Crystal record: Au3SiF7 (Cm)

Au3SiF7 was modelled from Ag3SiF7 (Cm) by replacing Ag by Au.

Method
Structure relaxed by PBEsol in our DFT code. Also run on that structure: G0W0@r2SCAN (VASP) and r2SCAN (VASP).

Computing times, on virtual CPUs of a shared AMD EPYC server
Method | k-points | One run
PBEsol (our DFT code) | 6×6×7 | 2.5 min on 1 CPU
r2SCAN (VASP) | 6×6×7 | not given
MS0 (VASP) | 6×6×7 | not given
N12-SX (VASP) | 4×4×4 | not given
HSE06 (VASP) | 4×4×4 | not given
G0W0@r2SCAN (VASP) | 3×3×3 | not given
One run is the wall time to compute the 11-atom cell from scratch, at fixed geometry with those k-points, plus any analysis of its bands, orbitals and charges, which differs between methods.

An atom moved by 1.0 Å as the cell relaxed, so its bonds may not be those that it was built with. The cell's proportions changed by 68% as it relaxed. A machine-learned potential finds that this structure, once disturbed, distorts and gains at least 18 meV per atom. The G0W0@r2SCAN gap is rough, as its basis and k-mesh aren't fully converged.

Structure
data_Au3SiF7
_symmetry_space_group_name_H-M 'Cm'
_symmetry_Int_Tables_number 8
_cell_length_a 11.216
_cell_length_b 6.072
_cell_length_c 7.901
_cell_angle_alpha 90
_cell_angle_beta 132.35
_cell_angle_gamma 90
loop_
_atom_site_label
_atom_site_fract_x
_atom_site_fract_y
_atom_site_fract_z
F1 0.9421 0 0.4751
F2 0.4897 0 0.1844
F3 0.4498 0 0.6153
F4 0.3247 0.1897 0.7498
F5 0.1019 0.3082 0.9984
Si1 0.4647 0 0.8336
Au1 0.9265 0 0.011
Au2 0.4632 0.2561 0.3225

Properties
Property | Method and value
Band gap (eV) | PBEsol gives 0.64, G0W0@r2SCAN gives 2.89, r2SCAN gives 0.88
Formation energy (eV/atom) | PBEsol gives −1.590
Volume per atom (Å³) | PBEsol gives 18.07
Harmonic-mean electron mass (m_e) | r2SCAN gives 1.506

In PBEsol the gap is direct; the valence edge is mainly Au d and F p; the conduction edge is mainly Au d, Au s and F p. The machine-learned potential PET-MAD-S 1.6 has no result, as it relaxes the parent to another structure.

Stability
At 0 K, PBEsol finds it unstable, with imaginary vibration at the zone centre (down to 28i cm⁻¹).